Relaxed structures: TeP2O6F2

In TeP2O6F2, every Te atom was replaced by S or Se. Each began in the structure of TeP2O6F2, and the atoms and the lattice relaxed within its symmetry.

TeP2O6F2 (P-3), relaxed in SCAN+rVV10 (VASP):
{"group": "P-3", "cell": {"a": 5.119, "c": 6.71}, "sites": [["F", "2d", "1/3", "2/3", 0.4786], ["O", "6g", 0.0638, 0.3679, 0.1876], ["P", "2d", "1/3", "2/3", 0.2484], ["Te", "1a", 0, 0, 0]]}

SP2O6F2 (P-3), unstable to distortion according to a learned potential, relaxed in rVV10 (our DFT code):
{"group": "P-3", "cell": {"a": 4.841, "c": 6.78}, "sites": [["F", "2d", "1/3", "2/3", 0.4604], ["O", "6g", 0.0393, 0.3446, 0.1716], ["P", "2d", "1/3", "2/3", 0.229], ["S", "1a", 0, 0, 0]]}

SP2O6F2 (P-3), unstable to distortion according to a learned potential, relaxed in r2SCAN+D3(BJ) (our DFT code):
{"group": "P-3", "cell": {"a": 4.779, "c": 6.749}, "sites": [["F", "2d", "1/3", "2/3", 0.4547], ["O", "6g", 0.0413, 0.3441, 0.1688], ["P", "2d", "1/3", "2/3", 0.2265], ["S", "1a", 0, 0, 0]]}

SeP2O6F2 (P-3), relaxed in rVV10 (our DFT code) (doubtful: two programs disagree under rVV10):
{"group": "P-3", "cell": {"a": 4.967, "c": 6.827}, "sites": [["F", "2d", "1/3", "2/3", 0.4654], ["O", "6g", 0.0468, 0.3544, 0.1774], ["P", "2d", "1/3", "2/3", 0.2356], ["Se", "1a", 0, 0, 0]]}

SeP2O6F2 (P-3), relaxed in r2SCAN+D3(BJ) (our DFT code) (doubtful: two programs disagree under rVV10):
{"group": "P-3", "cell": {"a": 4.902, "c": 6.795}, "sites": [["F", "2d", "1/3", "2/3", 0.4599], ["O", "6g", 0.0484, 0.3537, 0.1748], ["P", "2d", "1/3", "2/3", 0.2332], ["Se", "1a", 0, 0, 0]]}

SeP2O6F2 (P-3), relaxed in SCAN+rVV10 (VASP):
{"group": "P-3", "cell": {"a": 4.888, "c": 6.762}, "sites": [["F", "2d", "1/3", "2/3", 0.4615], ["O", "6g", 0.0477, 0.3542, 0.175], ["P", "2d", "1/3", "2/3", 0.2333], ["Se", "1a", 0, 0, 0]]}
